Relaxed structures from a DFT study of interstitial B in Al2O3 (R-3c)

They can include metastable forms and reference structures, such as a clean host or a free molecule. Learned potentials proposed many of the starting structures, and made any amorphous part.

A periodic cell (Al32BO48, charge -2, atomic moments summing to 0.6 μB), relaxed in r2SCAN:
81
Lattice="-4.7595 -8.2436 0 -9.5189 0 0 -4.7595 -2.7479 -8.6638" pbc="T T T"
Al -11.883 -4.11 -8.474
Al -7.172 -4.11 -8.452
Al -14.337 -8.192 -8.431
Al -9.617 -8.15 -8.381
O -13.444 -9.566 -7.575
O -15.91 -8.304 -7.558
O -13.58 -6.727 -7.587
O -8.801 -6.707 -7.566
O -10.997 -5.469 -7.578
O -6.237 -5.47 -7.593
O -13.53 -4.251 -7.6
O -8.827 -4.216 -7.584
O -11.192 -2.617 -7.598
O -8.509 -9.41 -7.436
O -11.218 -8.286 -7.435
O -6.647 -2.681 -7.421
Al -4.823 -2.649 -7.07
Al -11.942 -6.821 -6.726
Al -7.143 -6.84 -6.726
Al -9.547 -2.728 -6.741
Al -9.526 -5.471 -6.267
Al -14.292 -5.441 -6.273
Al -16.67 -9.589 -6.222
Al -11.913 -9.601 -6.216
O -15.01 -9.719 -5.42
O -10.241 -9.719 -5.441
O -12.645 -8.128 -5.417
O -7.852 -8.077 -5.383
O -15.201 -6.831 -5.423
O -10.424 -6.837 -5.397
O -12.621 -5.587 -5.449
O -7.881 -5.579 -5.418
O -10.26 -4 -5.428
O -5.504 -4.013 -5.423
O -12.8 -2.747 -5.426
O -8.111 -2.726 -5.376
Al -14.279 -8.214 -4.581
Al -9.502 -8.249 -4.589
Al -11.911 -4.113 -4.586
Al -7.14 -4.107 -4.581
Al -4.745 -2.767 -4.198
Al -11.852 -6.87 -4.125
Al -7.127 -6.861 -4.062
Al -9.53 -2.75 -4.092
O -13.467 -6.995 -3.377
O -10.93 -8.254 -3.302
O -6.222 -8.297 -3.334
O -11.158 -5.382 -3.274
O -6.423 -5.362 -3.258
O -3.848 -4.149 -3.271
O -11.191 -2.877 -3.286
O -6.395 -2.86 -3.287
O -8.76 -1.283 -3.262
O -4.025 -1.272 -3.288
O -8.779 -6.966 -3.228
O -8.607 -4.116 -3.25
Al -4.718 -5.615 -2.412
Al -9.534 -5.48 -2.398
Al -7.076 -1.394 -2.448
Al -2.387 -1.377 -2.432
Al -14.177 -8.338 -1.945
Al -9.529 -8.238 -1.942
Al -11.923 -4.107 -1.947
Al -7.116 -4.14 -1.922
O -12.415 -8.376 -1.211
O -10.502 -1.547 -1.208
O -7.935 -8.396 -1.072
O -10.257 -6.748 -1.09
O -12.76 -5.46 -1.085
O -8.152 -5.421 -1.065
O -10.283 -4.226 -1.095
O -5.506 -4.147 -1.067
O -3.146 -2.651 -1.096
O -7.867 -2.636 -1.106
O -5.641 -1.393 -1.112
B -5.545 -6.836 -0.998
Al -9.532 -2.752 -0.27
O -4.901 -7.89 -0.235
Al -11.929 -6.844 -0.241
Al -7.311 -6.819 -0.184
Al -4.76 -2.724 -0.247
